Crystal record: ScAuSnS2Se (Cmcm)

The starting structure is a calculated one from the Open Quantum Materials Database.

The geometry is from HSE06 (420 eV cutoff) under symmetry constraints. Single-point runs followed with r2SCAN+SOC. Values from r2SCAN and the machine-learned potential PET-MAD-S 1.6 follow a separate relaxation.

Computing times, on virtual CPUs of a shared AMD EPYC server
Method | k-points | One run
HSE06 | 7×7×3 | 56 s on 8 CPUs
r2SCAN | 7×7×3 | 94 s on 1 CPU
r2SCAN+SOC | 7×7×3 | 93 s on 2 CPUs
PET-MAD-S 1.6 | n/a | under 1 s on 1 CPU
One run is the wall time to compute the 12-atom cell from scratch, at fixed geometry with those k-points, plus any analysis of its bands, orbitals and charges, which differs between methods.

The formation energy's elemental references include the S8 molecule.

Band gap (eV): HSE06 gives 0.92, r2SCAN gives 0.45, r2SCAN+SOC gives 0.52
Formation energy (eV/atom): HSE06 gives −1.004, r2SCAN gives −1.044, PET-MAD-S 1.6 gives −1.035
Volume per atom (Å³): HSE06 gives 23.60, r2SCAN gives 23.33, PET-MAD-S 1.6 gives 23.13
Bulk modulus (GPa): PET-MAD-S 1.6 gives 49
Harmonic-mean electron mass (m_e): r2SCAN gives 0.318
Harmonic-mean hole mass (m_e): r2SCAN gives 0.33
Shear modulus (GPa): PET-MAD-S 1.6 gives 20

In HSE06 the gap is indirect. PBEsol in a DFT program disagrees on the band gap, giving 0.08 eV.

At 0 K, PBEsol in a DFT program finds it unstable, with imaginary vibration at the zone centre (down to 29i cm⁻¹).

data_ScAuSnS2Se
_symmetry_space_group_name_H-M 'Cmcm'
_symmetry_Int_Tables_number 63
_cell_length_a 3.872
_cell_length_b 14.302
_cell_length_c 10.229
_cell_angle_alpha 90
_cell_angle_beta 90
_cell_angle_gamma 90
loop_
_atom_site_label
_atom_site_fract_x
_atom_site_fract_y
_atom_site_fract_z
S1 0 0.6218 0.0236
Sc1 0 0 0
Se1 0 0.0544 0.75
Sn1 0 0.3097 0.25
Au1 0 0.6483 0.25

Sc has 4 S at 2.62 and 2 Se at 2.67 Å.